Relaxed structures: MoSSe

Hydrostatic pressure was applied to MoSSe. The atoms and the lattice relaxed at each pressure.

MoSSe (R3m), relaxed in rev-vdW-DF2 (Quantum ESPRESSO):
{"group": "R3m", "cell": {"a": 3.237, "c": 18.968}, "sites": [["Mo", "3a", 0, 0, 0.9999], ["S", "3a", 0, 0, 0.4141], ["Se", "3a", 0, 0, 0.2434]]}

MoSSe (R3m), relaxed in LDA (GPAW):
{"group": "R3m", "cell": {"a": 3.186, "c": 18.429}, "sites": [["Mo", "3a", 0, 0, 0.9999], ["S", "3a", 0, 0, 0.5844], ["Se", "3a", 0, 0, 0.7583]]}

MoSSe (R3m), relaxed in HSE06+D3(BJ) (VASP):
{"group": "R3m", "cell": {"a": 3.174, "c": 18.155}, "sites": [["Mo", "3a", 0, 0, 0.0001], ["S", "3a", 0, 0, 0.4168], ["Se", "3a", 0, 0, 0.2405]]}

MoSSe (R3m), at 2 GPa, relaxed in r2SCAN+D3(BJ) (VASP):
{"group": "R3m", "cell": {"a": 3.22, "c": 18.405}, "sites": [["Mo", "3a", 0, 0, 0.0001], ["S", "3a", 0, 0, 0.4159], ["Se", "3a", 0, 0, 0.2415]]}

MoSSe (R3m), at 2 GPa, relaxed in rev-vdW-DF2 (Quantum ESPRESSO):
{"group": "R3m", "cell": {"a": 3.22, "c": 18.412}, "sites": [["Mo", "3a", 0, 0, 0], ["S", "3a", 0, 0, 0.4167], ["Se", "3a", 0, 0, 0.2408]]}

MoSSe (R3m), at 2 GPa, relaxed in HSE06+D3(BJ) (VASP):
{"group": "R3m", "cell": {"a": 3.159, "c": 17.82}, "sites": [["Mo", "3a", 0, 0, 0.9999], ["S", "3a", 0, 0, 0.5816], ["Se", "3a", 0, 0, 0.7612]]}

MoSSe (R3m), at 4 GPa, relaxed in r2SCAN+D3(BJ) (VASP):
{"group": "R3m", "cell": {"a": 3.205, "c": 18.069}, "sites": [["Mo", "3a", 0, 0, 0.0001], ["S", "3a", 0, 0, 0.4175], ["Se", "3a", 0, 0, 0.2398]]}

MoSSe (R3m), at 4 GPa, relaxed in rev-vdW-DF2 (Quantum ESPRESSO):
{"group": "R3m", "cell": {"a": 3.204, "c": 18.06}, "sites": [["Mo", "3a", 0, 0, 0], ["S", "3a", 0, 0, 0.4184], ["Se", "3a", 0, 0, 0.239]]}

MoSSe (R3m), at 4 GPa, relaxed in HSE06+D3(BJ) (VASP):
{"group": "R3m", "cell": {"a": 3.145, "c": 17.573}, "sites": [["Mo", "3a", 0, 0, 0.0002], ["S", "3a", 0, 0, 0.4197], ["Se", "3a", 0, 0, 0.2375]]}

MoSSe (R3m), at 6 GPa, relaxed in r2SCAN+D3(BJ) (VASP):
{"group": "R3m", "cell": {"a": 3.19, "c": 17.818}, "sites": [["Mo", "3a", 0, 0, 0.0001], ["S", "3a", 0, 0, 0.4187], ["Se", "3a", 0, 0, 0.2385]]}

MoSSe (R3m), at 6 GPa, relaxed in rev-vdW-DF2 (Quantum ESPRESSO):
{"group": "R3m", "cell": {"a": 3.189, "c": 17.804}, "sites": [["Mo", "3a", 0, 0, 0], ["S", "3a", 0, 0, 0.4197], ["Se", "3a", 0, 0, 0.2377]]}

MoSSe (R3m), at 6 GPa, relaxed in LDA (GPAW):
{"group": "R3m", "cell": {"a": 3.143, "c": 17.431}, "sites": [["Mo", "3a", 0, 0, 0.9997], ["S", "3a", 0, 0, 0.5794], ["Se", "3a", 0, 0, 0.7634]]}

MoSSe (R3m), at 6 GPa, relaxed in HSE06+D3(BJ) (VASP):
{"group": "R3m", "cell": {"a": 3.132, "c": 17.378}, "sites": [["Mo", "3a", 0, 0, 0.9998], ["S", "3a", 0, 0, 0.5793], ["Se", "3a", 0, 0, 0.7635]]}
